Cubic Zr6AuSn from first principles

The starting structure is a calculated one from the Alexandria database (agm003765457).

How was it computed?
The DFT code relaxed the cell in r2SCAN, with the DFT code's soft PAW datasets, plane waves to 500 eV, Gaussian smearing of 0.1 eV. A copy was also relaxed with PBEsol and the machine-learned potential PET-OMat-S.

Computing times, on virtual CPUs of a shared AMD EPYC server
Method | k-points | One run
r2SCAN | 6×6×6 | 44 s on 1 CPU
PBEsol | 6×6×6 | 19 s on 1 CPU
r2SCAN+D3(BJ)+SOC | 6×6×6 | 86 s on 1 CPU
HSE06 | 5×5×5 | 33 s on 4 CPUs
PET-OMat-S | n/a | under 1 s on 1 CPU
One run is the wall time to compute the 8-atom cell from scratch, at fixed geometry with those k-points, plus any analysis of its bands, orbitals and charges, which differs between methods.

The resistivity is only the part that phonons cause in a perfect, ordered crystal, by the Boltzmann equation with harmonic phonons and no thermal expansion. In tests, half of 74 compounds measured 1.1 to 2 times r2SCAN's value, or 1.2 to 2.1 times PBEsol's, in part from their defects. A quarter measured more, carbides often several times as much, and a few about a third less than was computed. Spin-orbit coupling is left out, and can matter with Au: in tests with Ta, W, Re, Ir and Pt, leaving it out put the resistivity 4 to 36% low.

Where are the atoms?
The crystal is cubic (Pm-3). Its primitive cell in extended XYZ format, in Å:
8
Lattice="5.5636 0 0 0 5.5636 0 0 0 5.5636" pbc="T T T"
Zr 1.361 0 2.782
Zr 4.203 0 2.782
Zr 2.782 1.361 0
Zr 2.782 4.203 0
Zr 0 2.782 1.361
Zr 0 2.782 4.203
Sn 2.782 2.782 2.782
Au 0 0 0

What does the calculation predict?
Method | Formation energy (eV/atom) | Volume per atom (Å³) | Resistivity from phonons at 300 K (mean over directions), in μΩ cm | Bulk modulus (GPa)
r2SCAN | −0.415 | 21.53 | 39.6 | n/a
PBEsol | −0.438 | 20.78 | 36.7 | 121
PET-OMat-S | −0.390 | 21.62 | n/a | 108

It has no band gap in r2SCAN, and the states at the Fermi level are mainly Zr d. It has none in HSE06 either.

What is known of its stability?
At 0 K, r2SCAN finds no imaginary vibration in a supercell of 64 atoms.